Relaxed structures: Ba2Mg4GaSn3

One point defect at a time was put into Ba2Mg4GaSn3: Mg vacancy (site 2 of 3); Mg vacancy (site 3 of 3); Ba interstitial. The perfect cell has 30 atoms. Its lattice was held, and the atoms relaxed.

Ba2Mg4GaSn3 (P-4m2), relaxed in r2SCAN:
{"group": "P-4m2", "cell": {"a": 4.83, "c": 12.209}, "sites": [["Ba", "2g", 0, 0.5, 0.2543], ["Ga", "1c", 0.5, 0.5, 0.5], ["Mg", "1a", 0, 0, 0], ["Mg", "1b", 0.5, 0.5, 0], ["Mg", "2g", 0, 0.5, 0.6282], ["Sn", "1d", 0, 0, 0.5], ["Sn", "2g", 0, 0.5, 0.8622]]}

A neutral Mg vacancy (site 2 of 3) in Ba2Mg4GaSn3 (P-4m2), 30-atom cell, relaxed in r2SCAN:
{"group": "C222", "cell": {"a": 6.831, "b": 20.494, "c": 12.209}, "sites": [["Ba", "4k", 0.25, 0.25, 0.7446], ["Ba", "8l", 0.2464, 0.0826, 0.2466], ["Ga", "2d", 0, 0, 0.5], ["Ga", "4h", 0, 0.337, 0.5], ["Mg", "2b", 0, 0.5, 0], ["Mg", "4g", 0, 0.1664, 0], ["Mg", "4g", 0, 0.3326, 0], ["Mg", "4k", 0.25, 0.25, 0.3757], ["Mg", "8l", 0.2493, 0.4176, 0.6327], ["Sn", "2c", 0, 0.5, 0.5], ["Sn", "4h", 0, 0.1632, 0.5], ["Sn", "4k", 0.25, 0.25, 0.1392], ["Sn", "8l", 0.2499, 0.0835, 0.8665]]}

A neutral Mg vacancy (site 2 of 3) in Ba2Mg4GaSn3 (P-4m2), 30-atom cell, relaxed in PBEsol:
{"group": "C222", "cell": {"a": 6.749, "b": 20.245, "c": 12.141}, "sites": [["Ba", "4k", 0.25, 0.25, 0.7442], ["Ba", "8l", 0.249, 0.0833, 0.2477], ["Ga", "2d", 0, 0, 0.5], ["Ga", "4h", 0, 0.338, 0.5], ["Mg", "2b", 0, 0.5, 0], ["Mg", "4g", 0, 0.1674, 0], ["Mg", "4g", 0, 0.3334, 0], ["Mg", "4k", 0.25, 0.25, 0.3761], ["Mg", "8l", 0.2499, 0.082, 0.6351], ["Sn", "2c", 0, 0.5, 0.5], ["Sn", "4h", 0, 0.1624, 0.5], ["Sn", "4k", 0.25, 0.25, 0.1408], ["Sn", "8l", 0.2419, 0.0812, 0.8681]]}

A neutral Mg vacancy (site 3 of 3) in Ba2Mg4GaSn3 (P-4m2), 30-atom cell, relaxed in r2SCAN:
29
Lattice="4.8304 -4.8304 0 -9.6609 -4.8304 0 0 0 -12.2094" pbc="T T T"
Mg -9.659 -4.83 -12.207
Mg -4.832 -4.83 -12.207
Sn 2.405 -4.854 -10.526
Sn -7.246 -4.83 -10.451
Sn -2.405 -4.806 -10.526
Ba -4.83 -7.246 -9.246
Ba -0.011 -7.214 -9.092
Ba 0.011 -2.447 -9.092
Mg 2.483 -4.872 -7.62
Mg -2.483 -4.789 -7.62
Mg -7.246 -4.83 -7.497
Ga -7.067 -7.295 -6.089
Ga -2.594 -7.196 -6.089
Sn 0 -4.83 -6.109
Ga -2.415 -2.415 -6.137
Sn -4.86 -9.047 -5.858
Sn -4.801 -5.445 -5.858
Mg -4.865 -2.595 -4.766
Mg 0.034 -2.235 -4.766
Ba -2.393 -4.862 -3.145
Ba -7.246 -4.83 -3.078
Ba 2.393 -4.799 -3.145
Sn -4.839 -2.438 -1.759
Sn 0.009 -2.392 -1.759
Sn -4.83 -7.246 -1.667
Mg -2.42 -7.251 0
Mg -7.24 -7.24 0
Mg 0 -4.83 -0.047
Mg -2.415 -2.415 -0.047

A neutral Mg vacancy (site 3 of 3) in Ba2Mg4GaSn3 (P-4m2), 30-atom cell, relaxed in PBEsol:
29
Lattice="4.772 -4.772 0 -9.5435 -4.7716 0 0 0 -12.1407" pbc="T T T"
Sn -2.387 -4.753 -10.454
Sn 2.388 -4.791 -10.454
Sn -7.158 -4.772 -10.38
Ba -4.772 -7.158 -9.171
Ba -0.021 -7.108 -9.048
Ba 0.022 -2.435 -9.048
Mg 2.496 -4.829 -7.574
Mg -2.496 -4.715 -7.574
Mg -7.158 -4.772 -7.447
Ga -7.064 -7.222 -6.086
Ga -2.479 -7.093 -6.086
Sn 0 -4.772 -6.066
Ga -2.386 -2.386 -6.098
Sn -4.787 -8.857 -5.741
Sn -4.756 -5.458 -5.741
Mg -4.783 -2.597 -4.722
Mg 0.011 -2.174 -4.722
Ba -7.158 -4.772 -3.057
Ba -2.338 -4.799 -3.124
Ba 2.338 -4.745 -3.124
Sn -4.772 -7.158 -1.775
Sn -4.778 -2.411 -1.766
Sn 0.006 -2.361 -1.766
Mg -4.765 -9.529 -0.016
Mg -2.407 -7.168 -0.017
Mg -7.137 -7.147 -0.017
Mg -4.778 -4.786 -0.016
Mg 0 -4.772 -0.045
Mg -2.386 -2.386 -0.045

A neutral Ba interstitial in Ba2Mg4GaSn3 (P-4m2), 30-atom cell, relaxed in r2SCAN:
31
Lattice="4.8304 -4.8304 0 -9.6609 -4.8304 0 0 0 -12.2094" pbc="T T T"
Sn 2.415 -4.83 -10.886
Sn -7.231 -4.816 -10.557
Sn -2.429 -4.845 -10.557
Ba -4.936 -7.325 -9.558
Ba 0.106 -7.167 -9.558
Ba 0 -2.415 -9.379
Mg 2.415 -4.83 -8.102
Mg -7.219 -5.631 -7.654
Mg -2.441 -4.03 -7.654
Ba -2.415 -7.246 -7.097
Sn 0.064 -4.885 -6.375
Sn 4.766 -4.776 -6.375
Sn -4.83 -4.83 -6.239
Ga 2.497 -2.967 -6.135
Ga -2.497 -1.864 -6.135
Mg 0 -2.415 -4.956
Mg -4.734 -7.317 -4.67
Mg -0.097 -7.174 -4.67
Ba -7.221 -5.37 -3.482
Ba -2.44 -4.291 -3.482
Ba 2.415 -4.83 -3.203
Ga -2.415 -7.246 -3.122
Sn 0 -2.415 -1.901
Sn -4.799 -7.267 -1.788
Sn -0.031 -7.225 -1.788
Mg -9.568 -4.877 -0.191
Mg -0.093 -4.783 -0.191
Mg -2.354 -2.473 -0.159
Mg 2.354 -2.358 -0.159
Mg -2.415 -7.246 -0.093
Mg -4.83 -4.83 -0.119

A neutral Ba interstitial in Ba2Mg4GaSn3 (P-4m2), 30-atom cell, relaxed in PBEsol:
31
Lattice="4.772 -4.772 0 -9.5435 -4.7716 0 0 0 -12.1407" pbc="T T T"
Sn 2.386 -4.772 -10.832
Sn -2.401 -4.795 -10.462
Sn -7.142 -4.749 -10.462
Ba -4.876 -7.241 -9.517
Ba 0.105 -7.074 -9.517
Ba 0 -2.386 -9.35
Mg 2.386 -4.772 -8.076
Mg -7.125 -5.602 -7.616
Mg -2.418 -3.941 -7.616
Ba -2.386 -7.158 -7.136
Sn -4.816 -9.495 -6.352
Sn 0.044 -4.821 -6.352
Sn -4.772 -4.772 -6.215
Ga 2.472 -2.965 -6.061
Ga -2.472 -1.807 -6.061
Mg 0 -2.386 -4.901
Mg -4.628 -7.222 -4.654
Mg -0.143 -7.093 -4.654
Ba -7.128 -5.293 -3.49
Ba -2.415 -4.251 -3.49
Ba 2.386 -4.772 -3.174
Ga -2.386 -7.158 -3.014
Sn 0 -2.386 -1.915
Sn -4.782 -7.176 -1.785
Sn 0.01 -7.139 -1.785
Mg -7.227 -7.083 -0.158
Mg -9.442 -4.818 -0.188
Mg -0.101 -4.726 -0.188
Mg -2.316 -2.46 -0.158
Mg -2.386 -7.158 -0.07
Mg -4.772 -4.772 -0.102
